Relaxed structures: ZnSnP2

Hydrostatic pressure was applied to ZnSnP2. The atoms and the lattice relaxed at each pressure.

ZnSnP2 (I-42d), at 1 GPa, relaxed in r2SCAN (VASP):
{"group": "I-42d", "cell": {"a": 5.622, "c": 11.274}, "sites": [["P", "8d", 0.228, 0.75, 0.125], ["Sn", "4b", 0, 0, 0.5], ["Zn", "4a", 0, 0, 0]]}

ZnSnP2 (I-42d), at 1 GPa, relaxed in PBEsol (Quantum ESPRESSO):
{"group": "I-42d", "cell": {"a": 5.595, "c": 11.23}, "sites": [["P", "8d", 0.2252, 0.75, 0.125], ["Sn", "4b", 0, 0, 0.5], ["Zn", "4a", 0, 0, 0]]}

ZnSnP2 (I-42d), at 2 GPa, relaxed in r2SCAN (VASP):
{"group": "I-42d", "cell": {"a": 5.599, "c": 11.229}, "sites": [["P", "8d", 0.2275, 0.75, 0.125], ["Sn", "4b", 0, 0, 0.5], ["Zn", "4a", 0, 0, 0]]}

ZnSnP2 (I-42d), at 2 GPa, relaxed in PBEsol (Quantum ESPRESSO):
{"group": "I-42d", "cell": {"a": 5.572, "c": 11.185}, "sites": [["P", "8d", 0.2248, 0.75, 0.125], ["Sn", "4b", 0, 0, 0.5], ["Zn", "4a", 0, 0, 0]]}

ZnSnP2 (I-42d), at 3 GPa, relaxed in r2SCAN (VASP):
{"group": "I-42d", "cell": {"a": 5.577, "c": 11.187}, "sites": [["P", "8d", 0.227, 0.75, 0.125], ["Sn", "4b", 0, 0, 0.5], ["Zn", "4a", 0, 0, 0]]}

ZnSnP2 (I-42d), at 3 GPa, relaxed in PBEsol (Quantum ESPRESSO):
{"group": "I-42d", "cell": {"a": 5.549, "c": 11.142}, "sites": [["P", "8d", 0.2243, 0.75, 0.125], ["Sn", "4b", 0, 0, 0.5], ["Zn", "4a", 0, 0, 0]]}

ZnSnP2 (I-42d), at 3 GPa, relaxed in LDA (VASP):
{"group": "I-42d", "cell": {"a": 5.513, "c": 11.071}, "sites": [["P", "8d", 0.2232, 0.75, 0.125], ["Sn", "4b", 0, 0, 0.5], ["Zn", "4a", 0, 0, 0]]}
